Relaxed structures: CdO

A uniaxial stress strained CdO along [100]. Positive strain is tensile. The atoms and the rest of the lattice relaxed, so that the only stress is the imposed one.

CdO (I4/m), +1.2% uniaxial strain along [100], relaxed in HSE06:
{"group": "C2/m", "cell": {"a": 12.867, "b": 3.739, "c": 9.03, "beta": 134.49}, "sites": [["Cd", "4i", 0.111, 0, 0.3959], ["Cd", "4i", 0.2083, 0.5, 0.8206], ["O", "4i", 0.1207, 0, 0.8326], ["O", "4i", 0.206, 0.5, 0.5833]]}

CdO (I4/m), +1.2% uniaxial strain along [100], relaxed in PBEsol:
{"group": "C2/m", "cell": {"a": 12.822, "b": 3.718, "c": 8.996, "beta": 134.52}, "sites": [["Cd", "4i", 0.1092, 0, 0.3934], ["Cd", "4i", 0.208, 0.5, 0.8185], ["O", "4i", 0.1222, 0, 0.8345], ["O", "4i", 0.206, 0.5, 0.5816]]}

CdO (I4/m), +1.2% uniaxial strain along [100], relaxed in r2SCAN:
{"group": "C2/m", "cell": {"a": 12.863, "b": 3.735, "c": 9.023, "beta": 134.49}, "sites": [["Cd", "4i", 0.1099, 0, 0.3934], ["Cd", "4i", 0.2071, 0.5, 0.8185], ["O", "4i", 0.1215, 0, 0.8342], ["O", "4i", 0.2051, 0.5, 0.5814]]}

CdO (I4/m), +2.4% uniaxial strain along [100], relaxed in HSE06:
{"group": "C2/m", "cell": {"a": 12.911, "b": 3.718, "c": 8.987, "beta": 134.0}, "sites": [["Cd", "4i", 0.1103, 0, 0.3919], ["Cd", "4i", 0.2057, 0.5, 0.8186], ["O", "4i", 0.1192, 0, 0.8347], ["O", "4i", 0.2046, 0.5, 0.5814]]}

CdO (I4/m), +2.4% uniaxial strain along [100], relaxed in PBEsol:
{"group": "C2/m", "cell": {"a": 12.867, "b": 3.693, "c": 8.956, "beta": 134.04}, "sites": [["Cd", "4i", 0.1086, 0, 0.3886], ["Cd", "4i", 0.2051, 0.5, 0.8162], ["O", "4i", 0.1206, 0, 0.8371], ["O", "4i", 0.2044, 0.5, 0.5796]]}

CdO (I4/m), +2.4% uniaxial strain along [100], relaxed in r2SCAN:
{"group": "C2/m", "cell": {"a": 12.905, "b": 3.711, "c": 8.976, "beta": 133.99}, "sites": [["Cd", "4i", 0.1092, 0, 0.3879], ["Cd", "4i", 0.2037, 0.5, 0.8157], ["O", "4i", 0.1199, 0, 0.8373], ["O", "4i", 0.203, 0.5, 0.5788]]}

CdO (I4/m), +3.6% uniaxial strain along [100], relaxed in HSE06:
{"group": "C2/m", "cell": {"a": 12.954, "b": 3.698, "c": 8.942, "beta": 133.5}, "sites": [["Cd", "4i", 0.1098, 0, 0.3883], ["Cd", "4i", 0.2034, 0.5, 0.817], ["O", "4i", 0.1178, 0, 0.8367], ["O", "4i", 0.2033, 0.5, 0.5796]]}

CdO (I4/m), +3.6% uniaxial strain along [100], relaxed in PBEsol:
{"group": "C2/m", "cell": {"a": 12.914, "b": 3.669, "c": 8.913, "beta": 133.56}, "sites": [["Cd", "4i", 0.1081, 0, 0.3846], ["Cd", "4i", 0.2025, 0.5, 0.8143], ["O", "4i", 0.119, 0, 0.8393], ["O", "4i", 0.2033, 0.5, 0.578]]}

CdO (I4/m), +3.6% uniaxial strain along [100], relaxed in r2SCAN:
{"group": "C2/m", "cell": {"a": 12.946, "b": 3.687, "c": 8.926, "beta": 133.48}, "sites": [["Cd", "4i", 0.1087, 0, 0.3833], ["Cd", "4i", 0.2007, 0.5, 0.8135], ["O", "4i", 0.1183, 0, 0.8401], ["O", "4i", 0.2014, 0.5, 0.5766]]}

CdO (I4/m), +3.6% uniaxial strain along [100], other dimensions held, relaxed in HSE06:
{"group": "C2/m", "cell": {"a": 13.059, "b": 3.761, "c": 9.07, "beta": 133.99}, "sites": [["Cd", "4i", 0.1117, 0, 0.3964], ["Cd", "4i", 0.2055, 0.5, 0.8196], ["O", "4i", 0.1187, 0, 0.8324], ["O", "4i", 0.2054, 0.5, 0.5827]]}

CdO (I4/m), +3.6% uniaxial strain along [100], other dimensions held, relaxed in PBEsol:
{"group": "C2/m", "cell": {"a": 13.007, "b": 3.743, "c": 9.033, "beta": 133.99}, "sites": [["Cd", "4i", 0.1102, 0, 0.3947], ["Cd", "4i", 0.2053, 0.5, 0.8179], ["O", "4i", 0.1199, 0, 0.8339], ["O", "4i", 0.2055, 0.5, 0.5813]]}

CdO (I4/m), +3.6% uniaxial strain along [100], other dimensions held, relaxed in r2SCAN:
{"group": "C2/m", "cell": {"a": 13.055, "b": 3.759, "c": 9.067, "beta": 133.99}, "sites": [["Cd", "4i", 0.1108, 0, 0.3949], ["Cd", "4i", 0.2048, 0.5, 0.8182], ["O", "4i", 0.1193, 0, 0.8337], ["O", "4i", 0.205, 0.5, 0.5814]]}
